Computed properties of Mg4MnSe2Te3 (Imm2)

Mg4MnSe2Te3 was built from Cd4ZnSe2Te3 (Imm2; itself made from CdTe by substitution) by replacing Zn by Mn, then replacing Cd by Mg.

Method
r2SCAN: meta-GGA DFT, gave the structure
HSE06: hybrid DFT, relaxed for itself
PBEsol: plane-wave DFT, relaxed for itself

Computing times, on virtual CPUs of a shared AMD EPYC server
Method | k-points | One run
r2SCAN | 6×6×6 | 3.6 min on 2 CPUs
PBEsol | 6×6×6 | 3.5 min on 1 CPU
r2SCAN+rVV10 | 6×6×6 | 2.4 min on 6 CPUs
HSE06 | 6×6×6 | 1.7 min on 16 CPUs
HISS | 6×6×6 | 1.7 min on 16 CPUs
PBEsol+DMFT (w2dynamics) | 8×8×8 | not given
One run is the wall time to compute the 10-atom cell from scratch, at fixed geometry with those k-points, plus any analysis of its bands, orbitals and charges, which differs between methods. DMFT's k-points and times are for primitive cells, which can have fewer atoms, and one run covers its bands and all the iterations of its loop.

Spin-orbit coupling is left out of the properties listed below, though the crystal holds Te. The formation energy's elemental references include antiferromagnetic fcc Mn. Bulk Mg4MnSe2Te3 was computed with parallel spins. At its relaxed geometry under PBEsol, the lower of two antiparallel starts ends about 120 meV per magnetic atom lower, so the moment, gap and stability given are not the ground state's.

Structure
The crystal is orthorhombic (Imm2). Its primitive cell in extended XYZ format, in Å:
10
Lattice="0 -4.4271 0 -4.4273 0 0 2.2137 -2.2136 -15.4457" pbc="T T T"
Mn -2.214 -2.214 -9.391
Se 0 -2.214 -14.064
Se 0 -2.214 -1.358
Mg -2.214 -2.214 -15.433
Mg -2.214 -2.214 -2.742
Mg 0 -4.427 -6.09
Mg 0 -4.427 -12.68
Te -2.214 -4.427 -4.415
Te 0 -2.214 -7.777
Te -2.214 -4.427 -11.002

Properties
Property | r2SCAN | HSE06 | PBEsol
Band gap (eV) | 1.77 | 2.45 | 0.81
Formation energy (eV/atom) | −1.110 | −1.112 | −0.779
Spin moment per atom (μB) | 0.50 | 0.50 | 0.50
Volume per atom (Å³) | 30.27 | 30.43 | 29.70
Bulk modulus (GPa) | n/a | n/a | 42

In r2SCAN the valence edge is mainly Te p; the conduction edge is mainly Mn d. Dynamical mean-field theory (PBEsol+DMFT in w2dynamics; U = 6 eV and J = 0.76 eV on Mn d; a static U of 3 eV on Se p and 2 eV on Te p) describes the paramagnet at 600 K. Such results depend on U and J, and a gap is typically 0.6 eV off. The paramagnet is an insulator, whose states are 19% Mn d just below the gap and 3% just above. It has a gap of about 2.0 eV and unscreened d moments of up to 4.8 μB.

Stability
At 0 K, r2SCAN finds no imaginary vibration at the zone centre.